Relaxed structures: InPb2I5

One point defect at a time was put into InPb2I5: I vacancy (14-fold site); Pb vacancy; I interstitial. The perfect cell has 32 atoms. Its lattice was held, and the atoms relaxed.

InPb2I5 (Fmmm), relaxed in LDA (CP2K):
{"group": "Fmmm", "cell": {"a": 12.238, "b": 12.239, "c": 14.606}, "sites": [["I", "8e", 0.25, 0.25, 0], ["I", "16m", 0, 0.1558, 0.1445], ["I", "16n", 0.1561, 0, 0.3553], ["In", "8f", 0.25, 0.25, 0.25], ["Pb", "8g", 0.1573, 0, 0], ["Pb", "8h", 0, 0.1574, 0.5]]}

A neutral I vacancy (14-fold site) in InPb2I5 (Fmmm), 32-atom cell, spin-polarized, relaxed in r2SCAN (our DFT code):
{"group": "C2/m", "cell": {"a": 12.679, "b": 15.427, "c": 12.677, "beta": 90.0}, "sites": [["I", "2b", 0, 0.5, 0], ["I", "2c", 0, 0, 0.5], ["I", "2d", 0, 0.5, 0.5], ["I", "8j", 0.0858, 0.1347, 0.2257], ["I", "8j", 0.0937, 0.3582, 0.7472], ["I", "8j", 0.2251, 0.1346, 0.9159], ["I", "8j", 0.2476, 0.3579, 0.405], ["In", "4g", 0, 0.2538, 0], ["In", "4h", 0, 0.2681, 0.5], ["Pb", "4i", 0.0801, 0.5, 0.2512], ["Pb", "4i", 0.097, 0, 0.7427], ["Pb", "4i", 0.243, 0.5, 0.9015], ["Pb", "4i", 0.2497, 0, 0.4212]]}

A neutral I vacancy (14-fold site) in InPb2I5 (Fmmm), 32-atom cell, spin-polarized, relaxed in PBEsol (our DFT code):
{"group": "C2/m", "cell": {"a": 12.36, "b": 14.851, "c": 12.36, "beta": 90.0}, "sites": [["I", "2b", 0, 0.5, 0], ["I", "2c", 0, 0, 0.5], ["I", "2d", 0, 0.5, 0.5], ["I", "8j", 0.0872, 0.1386, 0.2297], ["I", "8j", 0.0935, 0.3559, 0.7481], ["I", "8j", 0.2323, 0.1393, 0.9131], ["I", "8j", 0.2483, 0.3549, 0.4064], ["In", "4g", 0, 0.2604, 0], ["In", "4h", 0, 0.2568, 0.5], ["Pb", "4i", 0.0905, 0.5, 0.2505], ["Pb", "4i", 0.1026, 0, 0.7408], ["Pb", "4i", 0.2429, 0.5, 0.8986], ["Pb", "4i", 0.2499, 0.5, 0.5896]]}

A neutral I vacancy (14-fold site) in InPb2I5 (Fmmm), 32-atom cell, spin-polarized, relaxed in LDA (CP2K):
{"group": "C2/m", "cell": {"a": 12.239, "b": 14.606, "c": 12.238, "beta": 90.0}, "sites": [["I", "2b", 0, 0.5, 0], ["I", "2c", 0, 0, 0.5], ["I", "2d", 0, 0.5, 0.5], ["I", "8j", 0.0873, 0.1405, 0.2325], ["I", "8j", 0.0948, 0.3546, 0.7483], ["I", "8j", 0.2306, 0.1402, 0.9139], ["I", "8j", 0.2495, 0.3534, 0.405], ["In", "4g", 0, 0.2611, 0], ["In", "4h", 0, 0.2499, 0.5], ["Pb", "4i", 0.0865, 0.5, 0.251], ["Pb", "4i", 0.1019, 0, 0.7433], ["Pb", "4i", 0.2441, 0.5, 0.8983], ["Pb", "4i", 0.2494, 0.5, 0.5868]]}

A neutral Pb vacancy in InPb2I5 (Fmmm), 32-atom cell, relaxed in r2SCAN (our DFT code):
{"group": "Amm2", "cell": {"a": 12.677, "b": 15.427, "c": 12.679}, "sites": [["I", "4c", 0.2503, 0, 0.4871], ["I", "4c", 0.2518, 0, 0.9844], ["I", "4d", 0, 0.1392, 0.3904], ["I", "4d", 0, 0.1396, 0.0853], ["I", "4e", 0.5, 0.138, 0.5982], ["I", "4e", 0.5, 0.1506, 0.9244], ["I", "8f", 0.1574, 0.1432, 0.7336], ["I", "8f", 0.3428, 0.1402, 0.2388], ["In", "8f", 0.3016, 0.2458, 0.541], ["Pb", "2a", 0, 0, 0.5692], ["Pb", "2a", 0, 0, 0.9167], ["Pb", "2b", 0.5, 0, 0.1099], ["Pb", "4c", 0.1548, 0, 0.2558], ["Pb", "4c", 0.3246, 0, 0.7463]]}

A neutral Pb vacancy in InPb2I5 (Fmmm), 32-atom cell, relaxed in PBEsol (our DFT code):
{"group": "Amm2", "cell": {"a": 12.36, "b": 14.851, "c": 12.36}, "sites": [["I", "4c", 0.2512, 0, 0.9908], ["I", "4c", 0.2514, 0, 0.491], ["I", "4d", 0, 0.1432, 0.3929], ["I", "4d", 0, 0.1438, 0.086], ["I", "4e", 0.5, 0.1384, 0.5933], ["I", "4e", 0.5, 0.1477, 0.917], ["I", "8f", 0.1551, 0.144, 0.7399], ["I", "8f", 0.3422, 0.1436, 0.2429], ["In", "8f", 0.2893, 0.2455, 0.5345], ["Pb", "2a", 0, 0, 0.5772], ["Pb", "2a", 0, 0, 0.9054], ["Pb", "2b", 0.5, 0, 0.1124], ["Pb", "4c", 0.1516, 0, 0.248], ["Pb", "4c", 0.3368, 0, 0.7455]]}

A neutral Pb vacancy in InPb2I5 (Fmmm), 32-atom cell, relaxed in LDA (CP2K):
{"group": "Amm2", "cell": {"a": 12.238, "b": 14.606, "c": 12.239}, "sites": [["I", "4c", 0.2502, 0, 0.9923], ["I", "4c", 0.2508, 0, 0.4927], ["I", "4d", 0, 0.1449, 0.3944], ["I", "4d", 0, 0.1454, 0.0867], ["I", "4e", 0.5, 0.1384, 0.5876], ["I", "4e", 0.5, 0.1458, 0.912], ["I", "8f", 0.1559, 0.1453, 0.7424], ["I", "8f", 0.343, 0.1445, 0.244], ["In", "8f", 0.2845, 0.2475, 0.5302], ["Pb", "2a", 0, 0, 0.5783], ["Pb", "2a", 0, 0, 0.9061], ["Pb", "2b", 0.5, 0, 0.1128], ["Pb", "4c", 0.1531, 0, 0.2504], ["Pb", "4c", 0.3387, 0, 0.7487]]}

A neutral I interstitial in InPb2I5 (Fmmm), 32-atom cell, relaxed in r2SCAN (our DFT code):
33
Lattice="4.4828 4.4828 -7.7137 4.4828 4.4828 7.7137 8.964 -8.964 0" pbc="T T T"
I 10.507 -3.134 -5.587
I 7.771 3.089 -5.431
In 13.429 -4.474 -3.622
In 9.167 -0.213 -3.624
I 11.294 2.154 -2.601
I 6.847 6.602 -2.596
I 10.48 -5.997 -2.271
I 7.645 -3.162 -2.274
I 12.087 -1.562 -2.299
I 5.972 1.296 -2.114
I 9.073 4.376 -2.005
Pb 7.643 -6.001 -0.097
Pb 10.484 -3.16 -0.097
Pb 5.981 -1.498 -0.131
I 9.091 -0.036 -0.126
Pb 3.178 1.305 -0.128
I 4.64 4.412 -0.121
Pb 14.932 -1.484 0.244
Pb 12.156 1.292 0.252
Pb 7.512 2.836 0.317
Pb 10.613 5.936 0.317
I 10.383 -5.9 1.813
I 7.742 -3.259 1.806
I 12.099 -1.542 2.127
I 10.435 3.013 2.138
I 7.688 5.761 2.135
I 5.877 1.194 2.283
In 13.44 -4.463 4.092
In 9.179 -0.202 4.089
I 10.527 -3.121 5.415
I 7.67 2.994 5.6
I 9.001 -0.126 7.587
I 4.554 4.326 7.592

A neutral I interstitial in InPb2I5 (Fmmm), 32-atom cell, relaxed in PBEsol (our DFT code):
33
Lattice="4.3699 4.3699 -7.4254 4.3699 4.3699 7.4254 8.7396 -8.7396 0" pbc="T T T"
I 10.264 -3.038 -5.289
I 7.592 3.029 -5.146
In 8.886 -0.188 -3.603
In 4.373 4.325 -3.601
I 11.001 2.108 -2.526
I 6.678 6.432 -2.524
I 10.208 -5.838 -2.226
I 7.463 -3.093 -2.227
I 11.844 -1.461 -2.225
I 5.838 1.277 -2.091
I 8.841 4.269 -1.924
Pb 7.478 -5.824 -0.15
Pb 10.193 -3.108 -0.15
Pb 5.797 -1.427 -0.099
I 8.859 -0.042 -0.106
Pb 3.134 1.236 -0.098
I 4.519 4.297 -0.104
Pb 14.502 -1.392 0.236
Pb 11.908 1.202 0.242
Pb 7.359 2.799 0.359
Pb 10.311 5.751 0.359
I 10.108 -5.738 1.787
I 7.563 -3.193 1.784
I 11.778 -1.524 2.136
I 10.178 2.931 2.147
I 7.491 5.619 2.145
I 5.711 1.148 2.279
In 8.928 -0.146 3.823
In 4.415 4.366 3.824
I 10.2 -3.105 5.2
I 7.463 2.902 5.335
I 8.782 -0.119 7.32
I 4.443 4.221 7.322

A neutral I interstitial in InPb2I5 (Fmmm), 32-atom cell, relaxed in LDA (CP2K):
33
Lattice="4.3271 4.3271 -7.3028 4.3271 4.3271 7.3028 8.6536 -8.6536 0" pbc="T T T"
I 10.163 -3.008 -5.183
I 7.517 2.998 -5.018
In 8.778 -0.157 -3.58
In 4.359 4.261 -3.58
I 10.891 2.09 -2.485
I 6.609 6.372 -2.486
I 10.108 -5.781 -2.213
I 7.39 -3.063 -2.213
I 11.726 -1.448 -2.205
I 5.779 1.262 -2.074
I 8.75 4.231 -1.838
Pb 7.394 -5.776 -0.157
Pb 10.103 -3.067 -0.157
Pb 5.75 -1.423 -0.107
I 8.767 -0.038 -0.101
Pb 3.094 1.233 -0.107
I 4.48 4.249 -0.1
Pb 14.36 -1.379 0.248
Pb 11.791 1.19 0.252
Pb 7.276 2.76 0.374
Pb 10.222 5.705 0.374
I 10.004 -5.677 1.757
I 7.494 -3.167 1.757
I 11.662 -1.509 2.12
I 10.077 2.904 2.136
I 7.42 5.561 2.134
I 5.656 1.137 2.285
In 8.812 -0.124 3.723
In 4.394 4.295 3.722
I 10.102 -3.072 5.098
I 7.392 2.875 5.228
I 8.692 -0.113 7.202
I 4.405 4.175 7.203
